Computed properties of IrPtCu6 (P4/mmm)

This crystal was built from CoPtCu6 (P4/mmm; itself made from Fe3Pt by substitution) by replacing Co by Ir.

We optimised the atoms and lattice with plane-wave PBE, keeping the symmetry. For comparison we relaxed it with the machine-learned potential MACE-MPA-0.

Computing times, on virtual CPUs of a shared Intel Xeon (Granite Rapids) server
Method | k-points | One run
PBE | 10×10×5 | 2.2 min on 1 CPU
r2SCAN | 10×10×5 | 4.1 min on 2 CPUs
MACE-MPA-0 | n/a | under 1 s on 1 CPU
One run is the wall time to compute the 8-atom cell from scratch, at fixed geometry with those k-points, plus any analysis of its bands, orbitals and charges, which differs between methods.

The density of states is a broadened average over interpolated bands, and can be 20% or more from the value at the Fermi level itself.

Tetragonal, P4/mmm (No. 123), with a = 3.712 Å, c = 7.429 Å
Ir 1d (1/2, 1/2, 1/2)
Cu 4i (0, 1/2, 0.252), 1a (0, 0, 0), 1b (0, 0, 1/2)
Pt 1c (1/2, 1/2, 0)

Method | Formation energy (eV/atom) | Volume per atom (Å³) | Bulk modulus (GPa) | Density of states at E_F (states/eV per atom)
PBE | −0.002 | 12.80 | n/a | 0.69
MACE-MPA-0 | −0.008 | 12.82 | 155 | n/a

It has no band gap in PBE, and the states at the Fermi level are mainly Cu d and Ir d.

At 0 K, MACE-MPA-0 finds no imaginary vibration in a supercell of 32 atoms.